Relaxed structures: Sr2TiSnO6

Hydrostatic pressure was applied to Sr2TiSnO6. The atoms and the lattice relaxed at each pressure.

Sr2TiSnO6 (P4/mmm), unstable to distortion according to a learned potential, relaxed in revPBE+U (VASP):
{"group": "P4/mmm", "cell": {"a": 5.746, "c": 4.078}, "sites": [["O", "1b", 0, 0, 0.5], ["O", "1d", 0.5, 0.5, 0.5], ["O", "4j", 0.2447, 0.2447, 0], ["Sn", "1c", 0.5, 0.5, 0], ["Sr", "2e", 0, 0.5, 0.5], ["Ti", "1a", 0, 0, 0]]}

Sr2TiSnO6 (P4/mmm), unstable to distortion according to a learned potential, relaxed in LAK (VASP):
{"group": "P4/mmm", "cell": {"a": 5.673, "c": 4.02}, "sites": [["O", "1b", 0, 0, 0.5], ["O", "1d", 0.5, 0.5, 0.5], ["O", "4j", 0.2448, 0.2448, 0], ["Sn", "1c", 0.5, 0.5, 0], ["Sr", "2e", 0, 0.5, 0.5], ["Ti", "1a", 0, 0, 0]]}

Sr2TiSnO6 (P4/mmm), unstable to distortion according to a learned potential, relaxed in WC (SIESTA):
{"group": "P4/mmm", "cell": {"a": 5.64, "c": 4.011}, "sites": [["O", "1b", 0, 0, 0.5], ["O", "1d", 0.5, 0.5, 0.5], ["O", "4j", 0.2426, 0.2426, 0], ["Sn", "1c", 0.5, 0.5, 0], ["Sr", "2e", 0, 0.5, 0.5], ["Ti", "1a", 0, 0, 0]]}

Sr2TiSnO6 (P4/mmm), at 2 GPa, relaxed in r2SCAN (VASP):
{"group": "P4/mmm", "cell": {"a": 5.618, "c": 3.988}, "sites": [["O", "1b", 0, 0, 0.5], ["O", "1d", 0.5, 0.5, 0.5], ["O", "4j", 0.2441, 0.2441, 0], ["Sn", "1c", 0.5, 0.5, 0], ["Sr", "2e", 0, 0.5, 0.5], ["Ti", "1a", 0, 0, 0]]}

Sr2TiSnO6 (P4/mmm), at 2 GPa, relaxed in PBE (ABINIT):
{"group": "P4/mmm", "cell": {"a": 5.658, "c": 4.023}, "sites": [["O", "1b", 0, 0, 0.5], ["O", "1d", 0.5, 0.5, 0.5], ["O", "4j", 0.2433, 0.2433, 0], ["Sn", "1c", 0.5, 0.5, 0], ["Sr", "2e", 0, 0.5, 0.5], ["Ti", "1a", 0, 0, 0]]}

Sr2TiSnO6 (P4/mmm), at 2 GPa, relaxed in LAK (VASP):
{"group": "P4/mmm", "cell": {"a": 5.652, "c": 4.005}, "sites": [["O", "1b", 0, 0, 0.5], ["O", "1d", 0.5, 0.5, 0.5], ["O", "4j", 0.2448, 0.2448, 0], ["Sn", "1c", 0.5, 0.5, 0], ["Sr", "2e", 0, 0.5, 0.5], ["Ti", "1a", 0, 0, 0]]}

Sr2TiSnO6 (P4/mmm), at 2 GPa, relaxed in WC (SIESTA):
{"group": "P4/mmm", "cell": {"a": 5.619, "c": 3.995}, "sites": [["O", "1b", 0, 0, 0.5], ["O", "1d", 0.5, 0.5, 0.5], ["O", "4j", 0.2426, 0.2426, 0], ["Sn", "1c", 0.5, 0.5, 0], ["Sr", "2e", 0, 0.5, 0.5], ["Ti", "1a", 0, 0, 0]]}

Sr2TiSnO6 (P4/mmm), at 4 GPa, relaxed in r2SCAN (VASP):
{"group": "P4/mmm", "cell": {"a": 5.598, "c": 3.973}, "sites": [["O", "1b", 0, 0, 0.5], ["O", "1d", 0.5, 0.5, 0.5], ["O", "4j", 0.2441, 0.2441, 0], ["Sn", "1c", 0.5, 0.5, 0], ["Sr", "2e", 0, 0.5, 0.5], ["Ti", "1a", 0, 0, 0]]}

Sr2TiSnO6 (P4/mmm), at 4 GPa, relaxed in PBE (ABINIT):
{"group": "P4/mmm", "cell": {"a": 5.636, "c": 4.007}, "sites": [["O", "1b", 0, 0, 0.5], ["O", "1d", 0.5, 0.5, 0.5], ["O", "4j", 0.2433, 0.2433, 0], ["Sn", "1c", 0.5, 0.5, 0], ["Sr", "2e", 0, 0.5, 0.5], ["Ti", "1a", 0, 0, 0]]}

Sr2TiSnO6 (P4/mmm), at 4 GPa, relaxed in LAK (VASP):
{"group": "P4/mmm", "cell": {"a": 5.633, "c": 3.99}, "sites": [["O", "1b", 0, 0, 0.5], ["O", "1d", 0.5, 0.5, 0.5], ["O", "4j", 0.2448, 0.2448, 0], ["Sn", "1c", 0.5, 0.5, 0], ["Sr", "2e", 0, 0.5, 0.5], ["Ti", "1a", 0, 0, 0]]}

Sr2TiSnO6 (P4/mmm), at 4 GPa, relaxed in WC (SIESTA):
{"group": "P4/mmm", "cell": {"a": 5.599, "c": 3.98}, "sites": [["O", "1b", 0, 0, 0.5], ["O", "1d", 0.5, 0.5, 0.5], ["O", "4j", 0.2426, 0.2426, 0], ["Sn", "1c", 0.5, 0.5, 0], ["Sr", "2e", 0, 0.5, 0.5], ["Ti", "1a", 0, 0, 0]]}

Sr2TiSnO6 (P4/mmm), at 8 GPa, relaxed in r2SCAN (VASP):
{"group": "P4/mmm", "cell": {"a": 5.562, "c": 3.947}, "sites": [["O", "1b", 0, 0, 0.5], ["O", "1d", 0.5, 0.5, 0.5], ["O", "4j", 0.2441, 0.2441, 0], ["Sn", "1c", 0.5, 0.5, 0], ["Sr", "2e", 0, 0.5, 0.5], ["Ti", "1a", 0, 0, 0]]}

Sr2TiSnO6 (P4/mmm), at 8 GPa, relaxed in PBE (ABINIT):
{"group": "P4/mmm", "cell": {"a": 5.596, "c": 3.977}, "sites": [["O", "1b", 0, 0, 0.5], ["O", "1d", 0.5, 0.5, 0.5], ["O", "4j", 0.2433, 0.2433, 0], ["Sn", "1c", 0.5, 0.5, 0], ["Sr", "2e", 0, 0.5, 0.5], ["Ti", "1a", 0, 0, 0]]}

Sr2TiSnO6 (P4/mmm), at 8 GPa, relaxed in revPBE+U (VASP):
{"group": "P4/mmm", "cell": {"a": 5.653, "c": 4.01}, "sites": [["O", "1b", 0, 0, 0.5], ["O", "1d", 0.5, 0.5, 0.5], ["O", "4j", 0.2448, 0.2448, 0], ["Sn", "1c", 0.5, 0.5, 0], ["Sr", "2e", 0, 0.5, 0.5], ["Ti", "1a", 0, 0, 0]]}

Sr2TiSnO6 (P4/mmm), at 8 GPa, relaxed in LAK (VASP):
{"group": "P4/mmm", "cell": {"a": 5.596, "c": 3.963}, "sites": [["O", "1b", 0, 0, 0.5], ["O", "1d", 0.5, 0.5, 0.5], ["O", "4j", 0.2448, 0.2448, 0], ["Sn", "1c", 0.5, 0.5, 0], ["Sr", "2e", 0, 0.5, 0.5], ["Ti", "1a", 0, 0, 0]]}

Sr2TiSnO6 (P4/mmm), at 8 GPa, relaxed in WC (SIESTA):
{"group": "P4/mmm", "cell": {"a": 5.561, "c": 3.952}, "sites": [["O", "1b", 0, 0, 0.5], ["O", "1d", 0.5, 0.5, 0.5], ["O", "4j", 0.2427, 0.2427, 0], ["Sn", "1c", 0.5, 0.5, 0], ["Sr", "2e", 0, 0.5, 0.5], ["Ti", "1a", 0, 0, 0]]}
